Relaxed structures: TiVSi2

In TiVSi2, every Si atom was replaced by C, Al or Ge. Each began in the structure of TiVSi2, and the atoms and the lattice relaxed within its symmetry.

TiVAl2 (P4/mmm), relaxed in PBEsol (Quantum ESPRESSO):
{"group": "P4/mmm", "cell": {"a": 3.83, "c": 4.028}, "sites": [["Al", "2e", 0, 0.5, 0.5], ["Ti", "1a", 0, 0, 0], ["V", "1c", 0.5, 0.5, 0]]}

TiVAl2 (Pmmm), held on the lattice of TiVSi2, relaxed in PBEsol (Quantum ESPRESSO):
{"group": "Pmmm", "cell": {"a": 3.403, "b": 3.755, "c": 4.178}, "sites": [["Al", "1e", 0, 0.5, 0], ["Al", "1h", 0.5, 0.5, 0.5], ["Ti", "1c", 0, 0, 0.5], ["V", "1b", 0.5, 0, 0]]}
